Relaxed structures: Zr3Mn3Bi2

In Zr3Mn3Bi2, the spins of the Mn atoms were started parallel, alternating in sign from one plane of Mn to the next, or absent. Indices refer to the conventional cell of the ordered crystal (R32). The atoms, the lattice and the sizes of the moments relaxed in each state.

Zr3Mn3Bi2 (R32), spins ferromagnetic, relaxed in PBE:
{"group": "R32", "cell": {"a": 7.864, "c": 8.908}, "sites": [["Bi", "6c", 0, 0, 0.2864], ["Mn", "9e", 0, 0.6935, 0.5], ["Zr", "9d", 0, 0.2397, 0]]}

Zr3Mn3Bi2 (R32), spins alternating (0001) planes, relaxed in PBE:
{"group": "R32", "cell": {"a": 7.863, "c": 8.885}, "sites": [["Bi", "6c", 0, 0, 0.2812], ["Mn", "9e", 0, 0.7064, 0.5], ["Zr", "9d", 0, 0.2418, 0]]}

Zr3Mn3Bi2 (R32), no spin, relaxed in PBE:
{"group": "R32", "cell": {"a": 7.566, "c": 8.872}, "sites": [["Bi", "6c", 0, 0, 0.2806], ["Mn", "9e", 0, 0.7143, 0.5], ["Zr", "9d", 0, 0.2433, 0]]}
